Relaxed structures: Mo3Se2Te4

In Mo3Se2Te4, every Mo atom was replaced by V, Sn or Re. Each began in the structure of Mo3Se2Te4, and the atoms and the lattice relaxed within its symmetry.

Mo3Se2Te4 (P-6m2), unstable to distortion according to a learned potential, relaxed in r2SCAN+rVV10:
{"group": "P-6m2", "cell": {"a": 3.457, "c": 21.451}, "sites": [["Mo", "1e", "2/3", "1/3", 0], ["Mo", "2g", 0, 0, 0.3163], ["Se", "2g", 0, 0, 0.0751], ["Te", "2i", "2/3", "1/3", 0.2311], ["Te", "2i", "2/3", "1/3", 0.4014]]}

Mo3Se2Te4 (P-6m2), unstable to distortion according to a learned potential, relaxed in rVV10:
{"group": "P-6m2", "cell": {"a": 3.512, "c": 21.409}, "sites": [["Mo", "1e", "2/3", "1/3", 0], ["Mo", "2g", 0, 0, 0.3175], ["Se", "2g", 0, 0, 0.0765], ["Te", "2i", "2/3", "1/3", 0.2308], ["Te", "2i", "2/3", "1/3", 0.4043]]}

V3Se2Te4 (P-6m2), spin-polarized, relaxed in rVV10:
{"group": "P-6m2", "cell": {"a": 3.564, "c": 20.759}, "sites": [["Se", "2g", 0, 0, 0.075], ["Te", "2i", "2/3", "1/3", 0.2314], ["Te", "2i", "2/3", "1/3", 0.4032], ["V", "1e", "2/3", "1/3", 0], ["V", "2g", 0, 0, 0.3171]]}

Sn3Se2Te4 (P-6m2), unstable to distortion according to a learned potential, relaxed in rVV10:
{"group": "P-6m2", "cell": {"a": 4.22, "c": 18.844}, "sites": [["Se", "2g", 0, 0, 0.0935], ["Sn", "1e", "2/3", "1/3", 0], ["Sn", "2g", 0, 0, 0.3154], ["Te", "2i", "2/3", "1/3", 0.2186], ["Te", "2i", "2/3", "1/3", 0.4252]]}

Re3Se2Te4 (P-6m2), spin-polarized, unstable to distortion according to a learned potential, relaxed in r2SCAN+rVV10:
{"group": "P-6m2", "cell": {"a": 3.535, "c": 20.686}, "sites": [["Re", "1e", "2/3", "1/3", 0], ["Re", "2g", 0, 0, 0.3152], ["Se", "2g", 0, 0, 0.0731], ["Te", "2i", "2/3", "1/3", 0.2308], ["Te", "2i", "2/3", "1/3", 0.3995]]}

Re3Se2Te4 (P-6m2), spin-polarized, unstable to distortion according to a learned potential, relaxed in rVV10:
{"group": "P-6m2", "cell": {"a": 3.611, "c": 20.573}, "sites": [["Re", "1e", "2/3", "1/3", 0], ["Re", "2g", 0, 0, 0.3169], ["Se", "2g", 0, 0, 0.074], ["Te", "2i", "2/3", "1/3", 0.2313], ["Te", "2i", "2/3", "1/3", 0.4027]]}

Sn3Se2Te4 (P-6m2), held on the lattice of Mo3Se2Te4, relaxed in r2SCAN+rVV10:
{"group": "P-6m2", "cell": {"a": 3.457, "c": 21.457}, "sites": [["Se", "2g", 0, 0, 0.0832], ["Sn", "1e", "2/3", "1/3", 0], ["Sn", "2g", 0, 0, 0.3157], ["Te", "2i", "2/3", "1/3", 0.2095], ["Te", "2i", "2/3", "1/3", 0.4286]]}

Sn3Se2Te4 (P-6m2), held on the lattice of Mo3Se2Te4, relaxed in rVV10:
{"group": "P-6m2", "cell": {"a": 3.512, "c": 21.418}, "sites": [["Se", "2g", 0, 0, 0.0882], ["Sn", "1e", "2/3", "1/3", 0], ["Sn", "2g", 0, 0, 0.314], ["Te", "2i", "2/3", "1/3", 0.2035], ["Te", "2i", "2/3", "1/3", 0.4307]]}
